Crystal record: Cd2Fe3Si (R-3m)

Cd2Fe3Si was built from Mg2Ni3Si (R-3m) by replacing Mg by Cd, then replacing Ni by Fe.

r2SCAN: meta-GGA DFT (our DFT code), gave the structure
HSE06: hybrid DFT (our DFT code), relaxed for itself
PBEsol: plane-wave DFT (our DFT code), relaxed for itself
rVV10+SOC: plane-wave DFT (VASP), at the r2SCAN geometry

Computing times, on virtual CPUs of a shared AMD EPYC server
Method | k-points | One run
r2SCAN (our DFT code) | 9×9×9 | 89 s on 1 CPU
PBEsol (our DFT code) | 9×9×9 | 52 s on 1 CPU
rVV10+SOC (VASP) | 9×9×9 | not given
rSCAN (VASP) | 9×9×9 | not given
HISS (our DFT code) | 9×9×9 | 48 s on 16 CPUs
HSE06 (our DFT code) | 9×9×9 | 99 s on 16 CPUs
PBEsol+DMFT (w2dynamics) | 10×10×10 | not given
One run is the wall time to compute the 6-atom cell from scratch, at fixed geometry with those k-points, plus any analysis of its bands, orbitals and charges, which differs between methods. DMFT's k-points and times are for primitive cells, which can have fewer atoms, and one run covers its bands and all the iterations of its loop.

r2SCAN tends to overstate a metal's moments. HSE06 tends to make a metal's bands too wide and its moments too large, so a GGA is often nearer to measurement. The density of states is a broadened average over interpolated bands, and can be 20% or more from the value at the Fermi level itself. The spins were started parallel, and another order may lie lower.

Property | r2SCAN | HSE06 | PBEsol | rVV10+SOC
Formation energy (eV/atom) | 0.094 | 0.015 | 0.024 | n/a
Spin moment per atom (μB) | 1.26 | 1.40 | 0.97 | 0.99
Volume per atom (Å³) | 14.71 | 15.40 | 13.76 | n/a
Bulk modulus (GPa) | n/a | 100 | 145 | n/a
Density of states at E_F (states/eV per atom) | 0.55 | 0.29 | 0.74 | 0.79
Shear modulus (GPa) | n/a | 65 | 74 | n/a

It has no band gap in r2SCAN, and the states at the Fermi level are mainly Fe d. It has none in HISS or HSE06 either. The machine-learned potential SevenNet-0 disagrees on the shear modulus, giving 34 GPa. Dynamical mean-field theory (PBEsol+DMFT in w2dynamics; U = 6.6 eV and J = 0.82 eV on Fe d) describes the paramagnet at 600 K. Such results depend on U and J. The paramagnet is a metal whose quasiparticles are damped, so its mass enhancement is rough. It has a mass enhancement of 5.1 and unscreened d moments of up to 1.9 μB.

At 0 K, r2SCAN finds no imaginary vibration at the zone centre. In r2SCAN it is unstable against its elements.

data_Cd2Fe3Si
_symmetry_space_group_name_H-M 'R-3m'
_symmetry_Int_Tables_number 166
_cell_length_a 5.181
_cell_length_b 5.181
_cell_length_c 11.392
_cell_angle_alpha 90
_cell_angle_beta 90
_cell_angle_gamma 120
loop_
_atom_site_label
_atom_site_fract_x
_atom_site_fract_y
_atom_site_fract_z
Cd1 0 0 0.3765
Si1 0 0 0
Fe1 0 0.5 0.5